Ta5RhPt4 (P4/mmm)

The starting structure is a calculated one from the Alexandria database (agm006111985).

Structure relaxed by r2SCAN in our DFT code. Also run on that structure: the hybrid HSE06 (our DFT code). Relaxed separately: PBEsol (our DFT code) and the machine-learned potential MACE-MPA-0.

Computing times, on virtual CPUs of a shared AMD EPYC server
Method | k-points | One run
r2SCAN (our DFT code) | 11×11×2 | 55 s on 1 CPU
r2SCAN (VASP) | 11×11×2 | not given
PBEsol (our DFT code) | 11×11×2 | 42 s on 1 CPU
r2SCAN+rVV10+SOC (our DFT code) | 11×11×2 | 62 s on 2 CPUs
HSE06 (our DFT code) | 10×10×2 | 58 s on 6 CPUs
MACE-MPA-0 | n/a | under 1 s on 1 CPU
One run is the wall time to compute the 10-atom cell from scratch, at fixed geometry with those k-points, plus any analysis of its bands, orbitals and charges, which differs between methods.

HSE06 tends to make a metal's bands too wide and its moments too large, so a GGA is often nearer to measurement. The density of states is a broadened average over interpolated bands, and can be 20% or more from the value at the Fermi level itself.

The crystal is tetragonal (P4/mmm). Its primitive cell in fractional coordinates:
a, b, c = 2.812, 2.812, 20.277 Å; α, β, γ = 90°, 90°, 90°
Rh 0.5 0.5 0.5
Ta 0 0 0
Ta 0 0 0.2018
Ta 0 0 0.7982
Ta 0 0 0.4043
Ta 0 0 0.5957
Pt 0.5 0.5 0.1008
Pt 0.5 0.5 0.8992
Pt 0.5 0.5 0.302
Pt 0.5 0.5 0.698

Property | Method and value
Formation energy (eV/atom) | r2SCAN gives −0.646, PBEsol gives −0.626, MACE-MPA-0 gives −0.619
Volume per atom (Å³) | r2SCAN gives 16.03, PBEsol gives 15.79, MACE-MPA-0 gives 16.30
Bulk modulus (GPa) | PBEsol gives 269, MACE-MPA-0 gives 260
Density of states at E_F (states/eV per atom) | r2SCAN gives 0.60, HSE06 gives 0.52, PBEsol gives 0.63
Shear modulus (GPa) | PBEsol gives 123, MACE-MPA-0 gives 102
Debye temperature from elasticity (K) | PBEsol gives 339, MACE-MPA-0 gives 311
Highest phonon at Γ (cm⁻¹) | PBEsol gives 206, MACE-MPA-0 gives 175

It has no band gap in r2SCAN. It has none in HSE06 either.

At 0 K, PBEsol finds no imaginary vibration at the zone centre.